Orthorhombic NdMnAl4 from first principles

The starting structure is that of DyNiAl4 (Cmcm), with Dy replaced by Nd, and Ni replaced by Mn.

VASP relaxed the atoms and the lattice in PBE, with PBE PAW potentials (Al, Mn_pv, Nd_3), a 520 eV cutoff, Gaussian smearing of 0.1 eV and 6×4×2 k-points along the computed cell's own vectors. The spins are collinear and spin–orbit coupling is left out, so no moment has an orbital part. An atom's moment is the part within a sphere round it, so the atoms' moments needn't add up to the cell's. In a test, such moments on V to Ni lay typically 0.2 to 0.4 μB from measured ordered moments. In a test, a search of spin orders like the one below ended with antiparallel spins for three in four known antiferromagnets, and with parallel ones for seven in eight ferromagnets.

Computing times, on virtual CPUs of a shared server
Method | k-points | Work | Runs | Total CPU time
PBE (VASP) | 6×4×2 | 1 cell of 24 atoms, relaxed | 8 | 3.9 h
A total includes any relaxation, mostly from another method's geometry, and further runs for band edges, spin states, other properties or references, whose cells and meshes can differ.

The 4f electrons of Nd are frozen in the core, as in Nd³⁺, so no computed moment includes theirs. By Hund's rules the free ion has 3.27 μB, from spin and orbit together, and a crystal's field can lower that. The PBE formation energy is against the pure elements, each relaxed by the same method, and has no fitted corrections. In a test on known compounds, such values lay typically 0.05 eV per atom from measured enthalpies, and over 0.18 in one case of ten. It doesn't show whether the crystal is stable against other compounds.

The crystal is orthorhombic (Cmcm). Its 24-atom cell in JSON:
{"lattice_angstrom": [[4.1704, 0.0, 0.0], [0.0, 0.0, 6.6506], [0.0, -16.1734, 0.0]], "species": ["Al", "Al", "Al", "Al", "Al", "Al", "Al", "Al", "Al", "Al", "Al", "Al", "Al", "Al", "Al", "Al", "Mn", "Mn", "Mn", "Mn", "Nd", "Nd", "Nd", "Nd"], "fractional": [[0.5, 0.0, 0.0], [0.5, 0.5, 0.0], [0.5, 0.75, 0.4213], [0.0, 0.25, 0.0787], [0.0, 0.9447, 0.3181], [0.5, 0.0553, 0.1819], [0.5, 0.4447, 0.1819], [0.0, 0.5553, 0.3181], [0.0, 0.0, 0.5], [0.0, 0.5, 0.5], [0.0, 0.75, 0.9213], [0.5, 0.25, 0.5787], [0.5, 0.9447, 0.8181], [0.0, 0.0553, 0.6819], [0.0, 0.4447, 0.6819], [0.5, 0.5553, 0.8181], [0.5, 0.75, 0.2703], [0.0, 0.25, 0.2297], [0.0, 0.75, 0.7703], [0.5, 0.25, 0.7297], [0.0, 0.75, 0.1158], [0.5, 0.25, 0.3842], [0.5, 0.75, 0.6158], [0.0, 0.25, 0.8842]]}

Spin moments in μB, without the 4f electrons of Nd, in the same order of atoms:
PBE: 0.00 0.00 −0.01 −0.01 −0.03 −0.03 −0.03 −0.03 0.00 0.00 0.01 0.01 0.03 0.03 0.03 0.03 2.43 2.43 −2.43 −2.43 −0.04 −0.04 0.04 0.04

Net spin moment of the 24-atom cell, without the 4f electrons of Nd: PBE gives 0.00 μB
Formation energy: PBE gives −0.300 eV/atom
Volume: PBE gives 18.69 Å³ per atom

In PBE the state given has antiparallel spins that cancel, and no gap or one of under 0.1 eV. Its spins started with sizes of 4 μB on Mn. The cell was doubled to hold this order. The crystal was first relaxed from a start with parallel spins, and two other patterns of signs were then tried at that geometry. The lower lay 17 meV per atom of Mn below the first state, so it was relaxed in its turn and is the one given. The first had parallel spins, with a net moment of 9.35 μB for this cell. An order that wasn't tried may lie lower. The relaxation kept the symmetry of the atoms and their starting spins. Any distortions of under 0.02 Å were then averaged out.